Ba4Hf2ZrTiO12 (I4mm)

This crystal was derived from Ba2HfTiO6 (Cm; itself made from BaTiO3 by substitution) by replacing 50% of the Ti by Zr in an ordered pattern.

How was it computed?
PBE: plane-wave DFT (VASP), gave the structure
HSE06: hybrid DFT (VASP), at the PBE geometry
r2SCAN: meta-GGA DFT (Quantum ESPRESSO), at the PBE geometry

Computing times, on virtual CPUs of a shared server
Method | k-points | One run
PBE (VASP) | 4×4×4 | not given
r2SCAN (Quantum ESPRESSO) | 4×4×4 | 9.5 min on 16 CPUs
HSE06 (VASP) | 2×2×2 | not given
One run is the wall time to compute the 20-atom cell from scratch, at fixed geometry with those k-points, plus any analysis of its bands, orbitals and charges, which differs between methods.

Where are the atoms?
data_Ba4Hf2ZrTiO12
_symmetry_space_group_name_H-M 'I4mm'
_symmetry_Int_Tables_number 107
_cell_length_a 8.336
_cell_length_b 8.336
_cell_length_c 8.351
_cell_angle_alpha 90
_cell_angle_beta 90
_cell_angle_gamma 90
loop_
_atom_site_label
_atom_site_fract_x
_atom_site_fract_y
_atom_site_fract_z
O1 0 0.2511 0.7549
O2 0 0.2442 0.2527
O3 0 0 0.4985
O4 0 0 0.0137
O5 0 0.5 0.0028
Zr1 0 0 0.7459
Ti1 0 0 0.2441
Ba1 0.2494 0.2494 0.4997
Hf1 0 0.5 0.2518

Hf has 6 O at 2.07 to 2.13 Å; Zr has 6 O at 2.07 to 2.24 Å; Ti has 6 O at 1.92 to 2.12 Å.

What does the calculation predict?
Band gap (eV): PBE gives 2.62, HSE06 gives 4.08, r2SCAN gives 3.12
Formation energy (eV/atom): PBE gives −3.278
Volume per atom (Å³): PBE gives 14.51
Harmonic-mean electron mass (m_e): PBE gives 0.755

In PBE the gap is indirect; the valence edge is mainly O p; the conduction edge is mainly Ti d.

What is known of its stability?
The machine-learned potential MACE-MPA-0+D3(BJ) relaxes the crystal into a higher symmetry, or very nearly so. Its PBE energy of mixing from Ba2HfTiO6 and Ba2HfZrO6 in the P4mm structure is +9 meV/atom.